Crystal record: Mg7Tl (P-6m2)

This crystal was derived from Mg7In (P-6m2) by replacing In by Tl.

We optimised the atoms and lattice with plane-wave r2SCAN in VASP, keeping the symmetry. We then ran the hybrid HSE06 (VASP) on the result. For comparison we relaxed it with the machine-learned potential MACE-MPA-0 and LAK (VASP).

Computing times, on virtual CPUs of a shared Intel Xeon server
Method | k-points | One run
r2SCAN (VASP) | 7×7×8 | not given
r2SCAN (GPAW) | 7×7×8 | 4.1 min on 6 CPUs
LAK (VASP) | 7×7×8 | not given
HSE06 (VASP) | 6×6×6 | not given
MACE-MPA-0 | n/a | under 1 s on 1 CPU
One run is the wall time to compute the 8-atom cell from scratch, at fixed geometry with those k-points, plus any analysis of its bands, orbitals and charges, which differs between methods. HSE06 (VASP) takes its exact exchange from every second k-point along each axis.

HSE06 tends to make a metal's bands too wide and its moments too large, so a GGA is often nearer to measurement. The density of states is a broadened average over interpolated bands, and can be 20% or more from the value at the Fermi level itself. A review of the runs doubts the density of states from HSE06 (VASP), as the k-mesh, or the interpolation on it, may be too coarse.

{"space_group": "P-6m2 (No. 187)", "abc_angstrom": [6.348, 6.348, 5.163], "angles": [90, 90, 120], "sites": [["Mg", "1e", 0.6667, 0.3333, 0], ["Mg", "3j", 0.1688, 0.3376, 0], ["Mg", "3k", 0.5005, 0.0011, 0.5], ["Tl", "1b", 0, 0, 0.5]]}

Property | Method and value
Formation energy (eV/atom) | r2SCAN gives −0.015, MACE-MPA-0 gives −0.011, LAK gives 0.048
Volume per atom (Å³) | r2SCAN gives 22.52, MACE-MPA-0 gives 23.15, LAK gives 22.79
Bulk modulus (GPa) | MACE-MPA-0 gives 35
Density of states at E_F (states/eV per atom) | r2SCAN gives 0.38, HSE06 gives 0.29, LAK gives 0.36

It has no band gap in r2SCAN, and the states at the Fermi level are mainly Mg p and Mg s. It has none in HSE06 either.

At 0 K, MACE-MPA-0 finds no imaginary vibration in a supercell of 64 atoms.